Relaxed structures: Ge2V2Te5

Shear strain was applied to Ge2V2Te5 between [1-100] and [11-20]. The strain is the decrease of the right angle between them, in hundredths of a radian. Indices refer to the conventional cell of the ordered crystal (P-3m1). Only the atoms relaxed in the strained cells.

Ge2V2Te5 (P-3m1), +1.5% shear strain between [1-100] and [11-20], spin-polarized, relaxed in rVV10:
{"group": "P-1", "cell": {"a": 4.097, "b": 4.124, "c": 16.613, "alpha": 90.0, "beta": 90.0, "gamma": 119.35}, "sites": [["Ge", "2i", 0.3334, 0.6656, 0.1085], ["Te", "1a", 0, 0, 0], ["Te", "2i", 0.3332, 0.6708, 0.7795], ["Te", "2i", 0.3335, 0.6602, 0.406], ["V", "2i", 0.0002, 0.9967, 0.3239]]}

Ge2V2Te5 (P-3m1), +3% shear strain between [1-100] and [11-20], spin-polarized, relaxed in rVV10:
{"group": "P-1", "cell": {"a": 4.07, "b": 4.124, "c": 16.613, "alpha": 90.0, "beta": 90.0, "gamma": 118.71}, "sites": [["Ge", "2i", 0.3339, 0.6651, 0.1085], ["Te", "1a", 0, 0, 0], ["Te", "2i", 0.3333, 0.6749, 0.7796], ["Te", "2i", 0.3336, 0.654, 0.406], ["V", "2i", 0.0004, 0.9937, 0.3239]]}

Ge2V2Te5 (P-3m1), +4.5% shear strain between [1-100] and [11-20], spin-polarized, relaxed in rVV10:
{"group": "P-1", "cell": {"a": 4.044, "b": 4.125, "c": 16.613, "alpha": 90.0, "beta": 90.0, "gamma": 118.05}, "sites": [["Ge", "2i", 0.3347, 0.6648, 0.1085], ["Te", "1a", 0, 0, 0], ["Te", "2i", 0.3334, 0.6792, 0.7796], ["Te", "2i", 0.3339, 0.6476, 0.4062], ["V", "2i", 0.0011, 0.9909, 0.3239]]}
